Relaxed structures: ScIr3Al2

In ScIr3Al2, every Ir atom was replaced by Pt or Au. Each began in the structure of ScIr3Al2, and the atoms and the lattice relaxed within its symmetry.

ScIr3Al2 (P4/mmm), relaxed in PBEsol (our DFT code):
{"group": "P4/mmm", "cell": {"a": 3.049, "c": 9.225}, "sites": [["Al", "2g", 0, 0, 0.3381], ["Ir", "1d", 0.5, 0.5, 0.5], ["Ir", "2h", 0.5, 0.5, 0.1814], ["Sc", "1a", 0, 0, 0]]}

ScIr3Al2 (P4/mmm), relaxed in LDA (VASP):
{"group": "P4/mmm", "cell": {"a": 3.038, "c": 9.156}, "sites": [["Al", "2g", 0, 0, 0.3378], ["Ir", "1d", 0.5, 0.5, 0.5], ["Ir", "2h", 0.5, 0.5, 0.1805], ["Sc", "1a", 0, 0, 0]]}

ScIr3Al2 (P4/mmm), relaxed in OFR2 (VASP):
{"group": "P4/mmm", "cell": {"a": 3.044, "c": 9.29}, "sites": [["Al", "2g", 0, 0, 0.3386], ["Ir", "1d", 0.5, 0.5, 0.5], ["Ir", "2h", 0.5, 0.5, 0.183], ["Sc", "1a", 0, 0, 0]]}

ScIr3Al2 (P4/mmm), relaxed in vdW-DF-C09 (SIESTA):
{"group": "P4/mmm", "cell": {"a": 3.061, "c": 9.24}, "sites": [["Al", "2g", 0, 0, 0.338], ["Ir", "1d", 0.5, 0.5, 0.5], ["Ir", "2h", 0.5, 0.5, 0.1801], ["Sc", "1a", 0, 0, 0]]}

ScPt3Al2 (P4/mmm), relaxed in PBEsol (our DFT code):
{"group": "P4/mmm", "cell": {"a": 3.06, "c": 9.778}, "sites": [["Al", "2g", 0, 0, 0.3421], ["Pt", "1d", 0.5, 0.5, 0.5], ["Pt", "2h", 0.5, 0.5, 0.1952], ["Sc", "1a", 0, 0, 0]]}

ScPt3Al2 (P4/mmm), relaxed in LDA (VASP):
{"group": "P4/mmm", "cell": {"a": 3.039, "c": 9.738}, "sites": [["Al", "2g", 0, 0, 0.3419], ["Pt", "1d", 0.5, 0.5, 0.5], ["Pt", "2h", 0.5, 0.5, 0.1947], ["Sc", "1a", 0, 0, 0]]}

ScPt3Al2 (P4/mmm), relaxed in OFR2 (VASP):
{"group": "P4/mmm", "cell": {"a": 3.063, "c": 9.773}, "sites": [["Al", "2g", 0, 0, 0.3424], ["Pt", "1d", 0.5, 0.5, 0.5], ["Pt", "2h", 0.5, 0.5, 0.1958], ["Sc", "1a", 0, 0, 0]]}

ScPt3Al2 (P4/mmm), relaxed in vdW-DF-C09 (SIESTA):
{"group": "P4/mmm", "cell": {"a": 3.072, "c": 9.783}, "sites": [["Al", "2g", 0, 0, 0.3416], ["Pt", "1d", 0.5, 0.5, 0.5], ["Pt", "2h", 0.5, 0.5, 0.1924], ["Sc", "1a", 0, 0, 0]]}

ScAu3Al2 (P4/mmm), relaxed in PBEsol (our DFT code):
{"group": "P4/mmm", "cell": {"a": 3.206, "c": 9.841}, "sites": [["Al", "2g", 0, 0, 0.3379], ["Au", "1d", 0.5, 0.5, 0.5], ["Au", "2h", 0.5, 0.5, 0.1855], ["Sc", "1a", 0, 0, 0]]}

ScAu3Al2 (P4/mmm), relaxed in LDA (VASP):
{"group": "P4/mmm", "cell": {"a": 3.178, "c": 9.799}, "sites": [["Al", "2g", 0, 0, 0.3377], ["Au", "1d", 0.5, 0.5, 0.5], ["Au", "2h", 0.5, 0.5, 0.185], ["Sc", "1a", 0, 0, 0]]}

ScAu3Al2 (P4/mmm), relaxed in OFR2 (VASP):
{"group": "P4/mmm", "cell": {"a": 3.213, "c": 9.802}, "sites": [["Al", "2g", 0, 0, 0.3393], ["Au", "1d", 0.5, 0.5, 0.5], ["Au", "2h", 0.5, 0.5, 0.1858], ["Sc", "1a", 0, 0, 0]]}

ScAu3Al2 (P4/mmm), relaxed in vdW-DF-C09 (SIESTA):
{"group": "P4/mmm", "cell": {"a": 3.202, "c": 9.893}, "sites": [["Al", "2g", 0, 0, 0.3375], ["Au", "1d", 0.5, 0.5, 0.5], ["Au", "2h", 0.5, 0.5, 0.1831], ["Sc", "1a", 0, 0, 0]]}

ScPt3Al2 (P4/mmm), held on the lattice of ScIr3Al2, relaxed in r2SCAN (our DFT code):
{"group": "P4/mmm", "cell": {"a": 3.05, "c": 9.31}, "sites": [["Al", "2g", 0, 0, 0.3418], ["Pt", "1d", 0.5, 0.5, 0.5], ["Pt", "2h", 0.5, 0.5, 0.1938], ["Sc", "1a", 0, 0, 0]]}

ScPt3Al2 (P4/mmm), held on the lattice of ScIr3Al2, relaxed in PBEsol (our DFT code):
{"group": "P4/mmm", "cell": {"a": 3.049, "c": 9.225}, "sites": [["Al", "2g", 0, 0, 0.3411], ["Pt", "1d", 0.5, 0.5, 0.5], ["Pt", "2h", 0.5, 0.5, 0.1921], ["Sc", "1a", 0, 0, 0]]}

ScPt3Al2 (P4/mmm), held on the lattice of ScIr3Al2, relaxed in LDA (VASP):
{"group": "P4/mmm", "cell": {"a": 3.039, "c": 9.154}, "sites": [["Al", "2g", 0, 0, 0.3407], ["Pt", "1d", 0.5, 0.5, 0.5], ["Pt", "2h", 0.5, 0.5, 0.1915], ["Sc", "1a", 0, 0, 0]]}

ScPt3Al2 (P4/mmm), held on the lattice of ScIr3Al2, relaxed in OFR2 (VASP):
{"group": "P4/mmm", "cell": {"a": 3.044, "c": 9.291}, "sites": [["Al", "2g", 0, 0, 0.3417], ["Pt", "1d", 0.5, 0.5, 0.5], ["Pt", "2h", 0.5, 0.5, 0.1932], ["Sc", "1a", 0, 0, 0]]}

ScPt3Al2 (P4/mmm), held on the lattice of ScIr3Al2, relaxed in vdW-DF-C09 (SIESTA):
{"group": "P4/mmm", "cell": {"a": 3.061, "c": 9.242}, "sites": [["Al", "2g", 0, 0, 0.3408], ["Pt", "1d", 0.5, 0.5, 0.5], ["Pt", "2h", 0.5, 0.5, 0.1895], ["Sc", "1a", 0, 0, 0]]}
